Crystal record: Pb3SiC (Cm)

Pb3SiC was built from Ge3SiC (Cm; itself made from Ge by substitution) by replacing Ge by Pb.

r2SCAN: meta-GGA DFT (VASP), gave the structure
PBEsol: plane-wave DFT (VASP), relaxed for itself
SevenNet-l3i5: machine-learned potential, relaxed for itself

Computing times, on virtual CPUs of a shared Intel Xeon server
Method | k-points | One run
r2SCAN (VASP) | 8×8×8 | 6.6 min on 16 CPUs
PBEsol (VASP) | 8×8×8 | 3.3 min on 16 CPUs
MS-B86bl (VASP) | 8×8×8 | 7.8 min on 16 CPUs
SevenNet-l3i5 | n/a | under 1 s on 1 CPU
One run is the wall time to compute the 10-atom cell from scratch, at fixed geometry with those k-points, plus any analysis of its bands, orbitals and charges, which differs between methods.

An atom moved by 1.1 Å as the cell relaxed, so its bonds may not be those that it was built with. The cell's proportions changed by 60% as it relaxed. A machine-learned potential finds that this structure, once disturbed, distorts and gains at least 24 meV per atom. The formation energy's elemental references include diamond-cubic C. The density of states is a broadened average over interpolated bands, and can be 20% or more from the value at the Fermi level itself.

data_Pb3SiC
_symmetry_space_group_name_H-M 'Cm'
_symmetry_Int_Tables_number 8
_cell_length_a 12.867
_cell_length_b 3.662
_cell_length_c 11.259
_cell_angle_alpha 90
_cell_angle_beta 96.16
_cell_angle_gamma 90
loop_
_atom_site_label
_atom_site_fract_x
_atom_site_fract_y
_atom_site_fract_z
C1 0.5673 0 0.1425
C2 0.827 0 0.9747
Si1 0.539 0 0.2969
Si2 0.0825 0 0.8119
Pb1 0.0065 0 0.0267
Pb2 0.7521 0 0.147
Pb3 0.3395 0 0.3589
Pb4 0.1283 0 0.4754
Pb5 0.4639 0 0.6663
Pb6 0.2939 0 0.8495

Formation energy (eV/atom): r2SCAN gives 0.713, PBEsol gives 0.767, SevenNet-l3i5 gives 0.784
Volume per atom (Å³): r2SCAN gives 26.38, PBEsol gives 25.44, SevenNet-l3i5 gives 28.20
Bulk modulus (GPa): SevenNet-l3i5 gives 24
Density of states at E_F (states/eV per atom): r2SCAN gives 0.23, PBEsol gives 0.29

It has no band gap in r2SCAN.

At 0 K, SevenNet-l3i5 finds no imaginary vibration at the zone centre. In r2SCAN it is unstable against its elements.